Relaxed structures: In4GaAs4Sb

In In4GaAs4Sb, every Ga atom was replaced by B or Al. Each began in the structure of In4GaAs4Sb, and the atoms and the lattice relaxed within its symmetry.

In4GaAs4Sb (R3m), relaxed in r2SCAN+D4:
{"group": "R3m", "cell": {"a": 4.308, "c": 52.744}, "sites": [["As", "3a", 0, 0, 0.1994], ["As", "3a", 0, 0, 0.3992], ["As", "3a", 0, 0, 0.5993], ["As", "3a", 0, 0, 0.9992], ["Ga", "3a", 0, 0, 0.153], ["In", "3a", 0, 0, 0.3492], ["In", "3a", 0, 0, 0.5493], ["In", "3a", 0, 0, 0.7493], ["In", "3a", 0, 0, 0.9493], ["Sb", "3a", 0, 0, 0.8029]]}

In4GaAs4Sb (R3m), relaxed in HSE06:
{"group": "R3m", "cell": {"a": 4.325, "c": 52.939}, "sites": [["As", "3a", 0, 0, 0.0007], ["As", "3a", 0, 0, 0.4007], ["As", "3a", 0, 0, 0.6008], ["As", "3a", 0, 0, 0.8005], ["Ga", "3a", 0, 0, 0.8471], ["In", "3a", 0, 0, 0.0507], ["In", "3a", 0, 0, 0.2508], ["In", "3a", 0, 0, 0.4506], ["In", "3a", 0, 0, 0.6508], ["Sb", "3a", 0, 0, 0.1973]]}

In4BAs4Sb (R3m), relaxed in r2SCAN:
{"group": "R3m", "cell": {"a": 4.199, "c": 52.064}, "sites": [["As", "3a", 0, 0, 0.0012], ["As", "3a", 0, 0, 0.4035], ["As", "3a", 0, 0, 0.599], ["As", "3a", 0, 0, 0.8059], ["B", "3a", 0, 0, 0.8457], ["In", "3a", 0, 0, 0.0517], ["In", "3a", 0, 0, 0.2471], ["In", "3a", 0, 0, 0.4539], ["In", "3a", 0, 0, 0.6495], ["Sb", "3a", 0, 0, 0.1926]]}

In4BAs4Sb (R3m), relaxed in PBEsol:
{"group": "R3m", "cell": {"a": 4.178, "c": 51.874}, "sites": [["As", "3a", 0, 0, 0.0012], ["As", "3a", 0, 0, 0.4036], ["As", "3a", 0, 0, 0.5989], ["As", "3a", 0, 0, 0.8061], ["B", "3a", 0, 0, 0.846], ["In", "3a", 0, 0, 0.0517], ["In", "3a", 0, 0, 0.2468], ["In", "3a", 0, 0, 0.454], ["In", "3a", 0, 0, 0.6493], ["Sb", "3a", 0, 0, 0.1924]]}

In4BAs4Sb (R3m), relaxed in HSE06:
{"group": "R3m", "cell": {"a": 4.192, "c": 52.026}, "sites": [["As", "3a", 0, 0, 0.0012], ["As", "3a", 0, 0, 0.4035], ["As", "3a", 0, 0, 0.5989], ["As", "3a", 0, 0, 0.8059], ["B", "3a", 0, 0, 0.8457], ["In", "3a", 0, 0, 0.0517], ["In", "3a", 0, 0, 0.247], ["In", "3a", 0, 0, 0.454], ["In", "3a", 0, 0, 0.6494], ["Sb", "3a", 0, 0, 0.1925]]}

In4AlAs4Sb (R3m), relaxed in r2SCAN+D4:
{"group": "R3m", "cell": {"a": 4.316, "c": 52.739}, "sites": [["Al", "3a", 0, 0, 0.1531], ["As", "3a", 0, 0, 0.1995], ["As", "3a", 0, 0, 0.3991], ["As", "3a", 0, 0, 0.5994], ["As", "3a", 0, 0, 0.9992], ["In", "3a", 0, 0, 0.3491], ["In", "3a", 0, 0, 0.5495], ["In", "3a", 0, 0, 0.7492], ["In", "3a", 0, 0, 0.9493], ["Sb", "3a", 0, 0, 0.8027]]}
